Tetragonal ZrTaRuAl from first principles

This crystal was derived from TiTaRuAl (P4mm; itself made from TaRu by substitution) by replacing Ti by Zr.

Method
The geometry is from PBEsol (VASP, 450 eV cutoff) under symmetry constraints.

Computing times, on virtual CPUs of a shared server
Method | k-points | One run
PBEsol (VASP) | 12×12×5 | 39 s on 1 CPU
One run is the wall time to compute the 4-atom cell from scratch, at fixed geometry with those k-points, plus any analysis of its bands, orbitals and charges, which differs between methods.

The plasma energy is the unscreened one, from the bands' slopes on the Fermi surface, which was sampled on a fine grid of its own, and not on the k-mesh. It is not the plasmon's energy, which is shifted by transitions between bands. Among metals that have been measured, Drude fits to optical data mostly come within 10% of such values for simple and noble metals. They are up to about 40% lower for transition metals and their compounds, and lower still for strongly correlated ones. The mean over directions is a root mean square, and can be far from the value in any one direction: here the values in the basal plane and along c differ by a factor of up to 2.4. Spin-orbit coupling can matter with Ta: in tests on metals with 5d elements, it lowered the plasma energy by 5% typically and 17% at most. The product ρλ of resistivity and mean free path follows from the Fermi surface alone, which was sampled on a fine grid of its own, and not on the k-mesh. It assumes one mean free path λ for all electrons, and gives neither ρ nor λ by itself. The smaller it is, the less resistivity a thin film's or wire's surfaces add. As a guide to real films it is rough: among metals that have been measured, fits to resistivity against thickness match it for some, and are larger for most, at times tenfold. The mean over directions is a harmonic one, and can be far from the value in any one direction: here the values in the basal plane and along c differ by a factor of up to 6.0. Spin-orbit coupling can matter with Ta: in tests on W and Pt, it raised ρλ by 10 to 25%.

Structure
The crystal is tetragonal (P4mm). Its primitive cell in POSCAR format:
ZrTaRuAl
1.0
3.0216 0 0
0 3.0216 0
0 0 7.4853
Al Zr Ru Ta
1 1 1 1
Direct
0 0 0.4819
0.5 0.5 0.7697
0 0 0.0206
0.5 0.5 0.2278

Properties
Property | PBEsol
Formation energy (eV/atom) | −0.321
Volume per atom (Å³) | 17.08
Drude plasma energy (mean over directions), in eV | 3.83
Resistivity times mean free path, ρλ (mean over directions), in 10⁻¹⁶ Ω m² | 12.6

It has no band gap in PBEsol, and the states at the Fermi level are mainly Zr d, Ta d and Ru d. The machine-learned potential SevenNet-l3i5 has no result, as it relaxes the parent to another structure.

Stability
At 0 K, PBEsol finds no imaginary vibration at the zone centre.